Relaxed structures: MgZn2O3

Biaxial strain was applied to MgZn2O3 in the (001) plane. Positive strain is tensile. Indices refer to the conventional cell of the ordered crystal (Cm). On the hexagonal axes of the simpler crystal in which Mg and Zn aren't told apart, (001) is of the type {10-11}. The atoms and the rest of the lattice relaxed, so that the only stress is the imposed one.

MgZn2O3 (Cm), -1.5% biaxial strain in the (001) plane, relaxed in LDA (Quantum ESPRESSO):
{"group": "Cm", "cell": {"a": 11.453, "b": 3.17, "c": 7.672, "beta": 104.01}, "sites": [["Mg", "2a", 0.278, 0.5, 0.5529], ["Mg", "2a", 0.3904, 0, 0.2741], ["O", "2a", 0.0934, 0.5, 0.0731], ["O", "2a", 0.1523, 0.5, 0.6836], ["O", "2a", 0.2644, 0, 0.4048], ["O", "2a", 0.3167, 0, 0.0181], ["O", "2a", 0.4275, 0.5, 0.738], ["O", "2a", 0.4848, 0.5, 0.3523], ["Zn", "2a", 0.0549, 0, 0.6098], ["Zn", "2a", 0.1135, 0, 0.225], ["Zn", "2a", 0.2197, 0.5, 0.9407], ["Zn", "2a", 0.4437, 0, 0.8881]]}

MgZn2O3 (Cm), -0.75% biaxial strain in the (001) plane, relaxed in LDA (Quantum ESPRESSO):
{"group": "Cm", "cell": {"a": 11.541, "b": 3.194, "c": 7.614, "beta": 104.23}, "sites": [["Mg", "2a", 0.2778, 0.5, 0.553], ["Mg", "2a", 0.3906, 0, 0.275], ["O", "2a", 0.094, 0.5, 0.0733], ["O", "2a", 0.1516, 0.5, 0.6823], ["O", "2a", 0.2646, 0, 0.4051], ["O", "2a", 0.3164, 0, 0.0165], ["O", "2a", 0.4278, 0.5, 0.7383], ["O", "2a", 0.4842, 0.5, 0.3509], ["Zn", "2a", 0.0552, 0, 0.611], ["Zn", "2a", 0.1132, 0, 0.2251], ["Zn", "2a", 0.2203, 0.5, 0.9419], ["Zn", "2a", 0.4438, 0, 0.8881]]}

MgZn2O3 (Cm), +0.75% biaxial strain in the (001) plane, relaxed in LDA (Quantum ESPRESSO):
{"group": "Cm", "cell": {"a": 11.715, "b": 3.242, "c": 7.494, "beta": 104.67}, "sites": [["Mg", "2a", 0.2773, 0.5, 0.5533], ["Mg", "2a", 0.391, 0, 0.2766], ["O", "2a", 0.095, 0.5, 0.074], ["O", "2a", 0.1502, 0.5, 0.6796], ["O", "2a", 0.2649, 0, 0.4057], ["O", "2a", 0.3156, 0, 0.0132], ["O", "2a", 0.4284, 0.5, 0.7391], ["O", "2a", 0.483, 0.5, 0.3479], ["Zn", "2a", 0.056, 0, 0.6133], ["Zn", "2a", 0.1127, 0, 0.2254], ["Zn", "2a", 0.2214, 0.5, 0.9443], ["Zn", "2a", 0.444, 0, 0.8882]]}

MgZn2O3 (Cm), +1.5% biaxial strain in the (001) plane, relaxed in LDA (Quantum ESPRESSO):
{"group": "Cm", "cell": {"a": 11.802, "b": 3.266, "c": 7.432, "beta": 104.89}, "sites": [["Mg", "2a", 0.2771, 0.5, 0.5535], ["Mg", "2a", 0.3912, 0, 0.2775], ["O", "2a", 0.0955, 0.5, 0.0744], ["O", "2a", 0.1494, 0.5, 0.6781], ["O", "2a", 0.2651, 0, 0.4061], ["O", "2a", 0.3151, 0, 0.0114], ["O", "2a", 0.4288, 0.5, 0.7395], ["O", "2a", 0.4824, 0.5, 0.3463], ["Zn", "2a", 0.0563, 0, 0.6144], ["Zn", "2a", 0.1125, 0, 0.2256], ["Zn", "2a", 0.2219, 0.5, 0.9455], ["Zn", "2a", 0.4441, 0, 0.8883]]}

MgZn2O3 (Cm), +1.5% biaxial strain in the (001) plane, other dimensions held, relaxed in LDA (Quantum ESPRESSO):
{"group": "Cm", "cell": {"a": 11.802, "b": 3.266, "c": 7.562, "beta": 104.66}, "sites": [["Mg", "2a", 0.2772, 0.5, 0.5534], ["Mg", "2a", 0.3909, 0, 0.2766], ["O", "2a", 0.095, 0.5, 0.0739], ["O", "2a", 0.15, 0.5, 0.68], ["O", "2a", 0.2647, 0, 0.4055], ["O", "2a", 0.3157, 0, 0.0131], ["O", "2a", 0.4285, 0.5, 0.7391], ["O", "2a", 0.4833, 0.5, 0.3482], ["Zn", "2a", 0.0558, 0, 0.6132], ["Zn", "2a", 0.1127, 0, 0.2252], ["Zn", "2a", 0.2214, 0.5, 0.9441], ["Zn", "2a", 0.4442, 0, 0.8882]]}
